K2CdThTe2S2 (P2/m)

This crystal was built from Li2CaThTe4 (P2/m) by replacing Ca by Cd, then replacing Li by K, then replacing 50% of the Te by S in an ordered pattern.

Method
Structure relaxed by r2SCAN in our DFT code. Also run on that structure: the hybrid HSE06 (VASP). Relaxed separately: PBEsol (our DFT code).

Computing times, on virtual CPUs of a shared Intel Xeon server
Method | k-points | One run
r2SCAN (our DFT code) | 3×6×4 | 2.2 min on 1 CPU
PBEsol (our DFT code) | 3×6×4 | 1.7 min on 1 CPU
r2SCAN+D4 (our DFT code) | 3×6×4 | 2.5 min on 2 CPUs
RS-DDH (our DFT code) | 2×3×2 | 3 min on 1 CPU
HSE06 (VASP) | 2×4×3 | not given
One run is the wall time to compute the 8-atom cell from scratch, at fixed geometry with those k-points, plus any analysis of its bands, orbitals and charges, which differs between methods. One run of RS-DDH (our DFT code) leaves out the run for its permittivity. Semilocal runs correct the energies, forces and stresses of HSE06 (VASP) for a coarse k-mesh, and a single run's time leaves them out.

A machine-learned potential finds that this structure, once disturbed, distorts and gains at least 6 meV per atom. Spin-orbit coupling is left out of the properties listed below, though the crystal holds Te and Th. The formation energy's elemental references include the S8 molecule. The HSE06 k-mesh is coarse, which can put its gap about 0.05 eV off.

Structure
The crystal is monoclinic (P2/m). Its primitive cell in POSCAR format:
K2CdThTe2S2
1.0
8.2539 0 0.06
0 4.2553 0
-2.7536 0 7.3363
K Cd Te S Th
2 1 2 2 1
Direct
0 0 0
0 0.5 0.5
0.5 0.5 0
0.2918 0 0.7756
0.7082 0 0.2244
0.2971 0.5 0.3046
0.7029 0.5 0.6954
0.5 0 0.5

Th has 4 S at 2.81 and 2 Te at 3.19 Å; Cd has 4 Te at 2.91 Å.

Stability
At 0 K, r2SCAN finds it unstable, with imaginary vibration at the zone centre (down to 39i cm⁻¹).

Properties
Property | Method and value
Band gap (eV) | r2SCAN gives 1.40, HSE06 gives 1.73, PBEsol gives 1.01
Formation energy (eV/atom) | r2SCAN gives −1.440, PBEsol gives −1.186
Volume per atom (Å³) | r2SCAN gives 32.30, PBEsol gives 31.19
Bulk modulus (GPa) | PBEsol gives 30
Harmonic-mean electron mass (m_e) | r2SCAN gives 0.577, HSE06 gives 0.530, PBEsol gives 0.565
Harmonic-mean hole mass (m_e) | r2SCAN gives 0.46, HSE06 gives 0.43, PBEsol gives 0.42

In r2SCAN the gap is indirect; the valence edge is mainly Te p.